Relaxed structures: Cs2PbGeBr6

In Cs2PbGeBr6, one Br atom in 18 was replaced by Cl or I. All runs used one cell of 30 atoms, in which the atoms and the lattice relaxed.

Cs2PbGeBr6 (I4/mmm), relaxed in HSE06:
{"group": "I4/mmm", "cell": {"a": 8.15, "c": 11.519}, "sites": [["Br", "4e", 0, 0, 0.2588], ["Br", "8h", 0.2412, 0.2412, 0.5], ["Cs", "4d", 0, 0.5, 0.25], ["Ge", "2b", 0, 0, 0.5], ["Pb", "2a", 0, 0, 0]]}

Cs2PbGeBr6 (I4/mmm), relaxed in PBEsol:
{"group": "I4/mmm", "cell": {"a": 8.019, "c": 11.33}, "sites": [["Br", "4e", 0, 0, 0.259], ["Br", "8h", 0.241, 0.241, 0.5], ["Cs", "4d", 0, 0.5, 0.25], ["Ge", "2b", 0, 0, 0.5], ["Pb", "2a", 0, 0, 0]]}

Cs2PbGeBr6 (I4/mmm), relaxed in r2SCAN:
{"group": "I4/mmm", "cell": {"a": 8.113, "c": 11.466}, "sites": [["Br", "4e", 0, 0, 0.2588], ["Br", "8h", 0.2412, 0.2412, 0.5], ["Cs", "4d", 0, 0.5, 0.25], ["Ge", "2b", 0, 0, 0.5], ["Pb", "2a", 0, 0, 0]]}

Cl substituting for Br in Cs2PbGeBr6 (I4/mmm), 1 in 18, relaxed in HSE06:
{"group": "Fmm2", "cell": {"a": 11.539, "b": 34.586, "c": 11.515}, "sites": [["Br", "4a", 0, 0, 0.5777], ["Br", "8c", 0, 0.0806, 0.8433], ["Br", "8c", 0, 0.0863, 0.3225], ["Br", "8c", 0, 0.1642, 0.5784], ["Br", "8c", 0, 0.1691, 0.0958], ["Br", "8c", 0, 0.247, 0.3367], ["Br", "8d", 0.2414, 0, 0.8349], ["Br", "16e", 0.2412, 0.1667, 0.3338], ["Cl", "4a", 0, 0, 0.0591], ["Cs", "8b", 0.25, 0.25, 0.083], ["Cs", "16e", 0.2448, 0.0833, 0.5829], ["Ge", "4a", 0, 0, 0.8514], ["Ge", "8c", 0, 0.1668, 0.329], ["Pb", "4a", 0, 0, 0.3333], ["Pb", "8c", 0, 0.1666, 0.8322]]}

Cl substituting for Br in Cs2PbGeBr6 (I4/mmm), 1 in 18, relaxed in PBEsol:
{"group": "Fmm2", "cell": {"a": 11.347, "b": 34.002, "c": 11.269}, "sites": [["Br", "4a", 0, 0, 0.5862], ["Br", "8c", 0, 0.0803, 0.8415], ["Br", "8c", 0, 0.0862, 0.3234], ["Br", "8c", 0, 0.164, 0.5744], ["Br", "8c", 0, 0.169, 0.0925], ["Br", "8c", 0, 0.247, 0.3366], ["Br", "8d", 0.2411, 0, 0.8354], ["Br", "16e", 0.241, 0.1666, 0.3332], ["Cl", "4a", 0, 0, 0.0669], ["Cs", "8b", 0.25, 0.25, 0.0833], ["Cs", "16e", 0.2475, 0.0827, 0.5826], ["Ge", "4a", 0, 0, 0.8467], ["Ge", "8c", 0, 0.1666, 0.3323], ["Pb", "4a", 0, 0, 0.3309], ["Pb", "8c", 0, 0.1666, 0.8336]]}

Cl substituting for Br in Cs2PbGeBr6 (I4/mmm), 1 in 18, relaxed in r2SCAN:
{"group": "Fmm2", "cell": {"a": 11.483, "b": 34.417, "c": 11.439}, "sites": [["Br", "4a", 0, 0, 0.5801], ["Br", "8c", 0, 0.0805, 0.8428], ["Br", "8c", 0, 0.0862, 0.323], ["Br", "8c", 0, 0.1644, 0.5769], ["Br", "8c", 0, 0.1689, 0.0944], ["Br", "8c", 0, 0.247, 0.3363], ["Br", "8d", 0.2413, 0, 0.8347], ["Br", "16e", 0.2412, 0.1666, 0.3336], ["Cl", "4a", 0, 0, 0.0619], ["Cs", "8b", 0.25, 0.25, 0.0836], ["Cs", "16e", 0.2459, 0.0831, 0.583], ["Ge", "4a", 0, 0, 0.851], ["Ge", "8c", 0, 0.1667, 0.3299], ["Pb", "4a", 0, 0, 0.3326], ["Pb", "8c", 0, 0.1666, 0.8326]]}

I substituting for Br in Cs2PbGeBr6 (I4/mmm), 1 in 18, relaxed in HSE06:
{"group": "Fmm2", "cell": {"a": 11.534, "b": 34.558, "c": 11.768}, "sites": [["Br", "4a", 0, 0, 0.4069], ["Br", "8c", 0, 0.0806, 0.1801], ["Br", "8c", 0, 0.0865, 0.6537], ["Br", "8c", 0, 0.1644, 0.9179], ["Br", "8c", 0, 0.1696, 0.434], ["Br", "8c", 0, 0.2472, 0.6702], ["Br", "8d", 0.2412, 0, 0.1718], ["Br", "16e", 0.2412, 0.1669, 0.6664], ["Cs", "8b", 0.25, 0.25, 0.4134], ["Cs", "16e", 0.2478, 0.0846, 0.4133], ["Ge", "4a", 0, 0, 0.1776], ["Ge", "8c", 0, 0.1669, 0.6553], ["I", "4a", 0, 0, 0.9243], ["Pb", "4a", 0, 0, 0.66], ["Pb", "8c", 0, 0.1665, 0.1596]]}

I substituting for Br in Cs2PbGeBr6 (I4/mmm), 1 in 18, relaxed in PBEsol:
{"group": "Fmm2", "cell": {"a": 11.339, "b": 33.966, "c": 11.487}, "sites": [["Br", "4a", 0, 0, 0.4098], ["Br", "8c", 0, 0.0806, 0.1794], ["Br", "8c", 0, 0.0866, 0.6559], ["Br", "8c", 0, 0.1647, 0.9069], ["Br", "8c", 0, 0.1692, 0.4251], ["Br", "8c", 0, 0.2471, 0.669], ["Br", "8d", 0.241, 0, 0.1759], ["Br", "16e", 0.241, 0.1669, 0.6652], ["Cs", "8b", 0.25, 0.25, 0.4135], ["Cs", "16e", 0.245, 0.0851, 0.4142], ["Ge", "4a", 0, 0, 0.1779], ["Ge", "8c", 0, 0.1667, 0.6632], ["I", "4a", 0, 0, 0.9274], ["Pb", "4a", 0, 0, 0.662], ["Pb", "8c", 0, 0.1667, 0.1637]]}

I substituting for Br in Cs2PbGeBr6 (I4/mmm), 1 in 18, relaxed in r2SCAN:
{"group": "Fmm2", "cell": {"a": 11.481, "b": 34.397, "c": 11.682}, "sites": [["Br", "4a", 0, 0, 0.4073], ["Br", "8c", 0, 0.0806, 0.1794], ["Br", "8c", 0, 0.0866, 0.6552], ["Br", "8c", 0, 0.1648, 0.915], ["Br", "8c", 0, 0.1693, 0.4312], ["Br", "8c", 0, 0.2472, 0.6696], ["Br", "8d", 0.2412, 0, 0.172], ["Br", "16e", 0.2412, 0.1669, 0.6663], ["Cs", "8b", 0.25, 0.25, 0.4147], ["Cs", "16e", 0.2476, 0.0849, 0.4148], ["Ge", "4a", 0, 0, 0.1773], ["Ge", "8c", 0, 0.1668, 0.6561], ["I", "4a", 0, 0, 0.9247], ["Pb", "4a", 0, 0, 0.6601], ["Pb", "8c", 0, 0.1666, 0.1602]]}
